Relaxed structures: ScNi

In ScNi, a fraction x of the Ni atoms was replaced by Pd. Every composition used one cell of 4 atoms with 2 of these sites, and the atoms and the lattice relaxed.

Sc2NiPd (Fm-3m), relaxed in PBEsol (VASP):
{"group": "Fm-3m", "cell": {"a": 6.406}, "sites": [["Ni", "4b", 0, 0, 0.5], ["Pd", "4a", 0, 0, 0], ["Sc", "8c", 0.25, 0.25, 0.25]]}

Sc2NiPd (Fm-3m), relaxed in LDA (Quantum ESPRESSO):
{"group": "Fm-3m", "cell": {"a": 6.324}, "sites": [["Ni", "4b", 0, 0, 0.5], ["Pd", "4a", 0, 0, 0], ["Sc", "8c", 0.25, 0.25, 0.25]]}
